Crystal record: Ge2PtSe2Te2 (C2/m)

The starting structure is a calculated one from the Alexandria database (agm004556137).

We optimised the atoms and lattice with plane-wave rev-vdW-DF2 in VASP, keeping the symmetry. We then ran TASK (VASP) on the result. For comparison we relaxed it with r2SCAN+rVV10 (VASP).

Computing times, on virtual CPUs of a shared Intel Xeon server
Method | k-points | One run
rev-vdW-DF2 (VASP) | 10×10×5 | 2.6 min on 8 CPUs
r2SCAN+rVV10 (VASP) | 10×10×5 | 4.1 min on 16 CPUs
TASK (VASP) | 10×10×5 | 7 min on 4 CPUs
HSE06 (VASP) | 10×10×6 | 5.3 h on 16 CPUs
One run is the wall time to compute the 7-atom cell from scratch, at fixed geometry with those k-points, plus any analysis of its bands, orbitals and charges, which differs between methods. HSE06 (VASP) takes its exact exchange from every second k-point along each axis.

Spin-orbit coupling is left out of the properties listed below, though the crystal holds Pt and Te. TASK is a meta-GGA for band gaps, whose exchange depends strongly on the kinetic energy density, with LDA correlation.

Property | Method and value
Band gap (eV) | rev-vdW-DF2 gives 0.00, TASK gives 0.32
Formation energy (eV/atom) | rev-vdW-DF2 gives −0.245, r2SCAN+rVV10 gives −0.291
Volume per atom (Å³) | rev-vdW-DF2 gives 25.17, r2SCAN+rVV10 gives 25.35

It has no band gap in rev-vdW-DF2.

{"space_group": "C2/m (No. 12)", "abc_angstrom": [11.537, 3.874, 8.863], "angles": [90, 117.19, 90], "sites": [["Ge", "4i", 0.2428, 0, 0.1867], ["Se", "4i", 0.1858, 0, 0.6134], ["Te", "4i", 0.4823, 0, 0.1978], ["Pt", "2a", 0, 0, 0]]}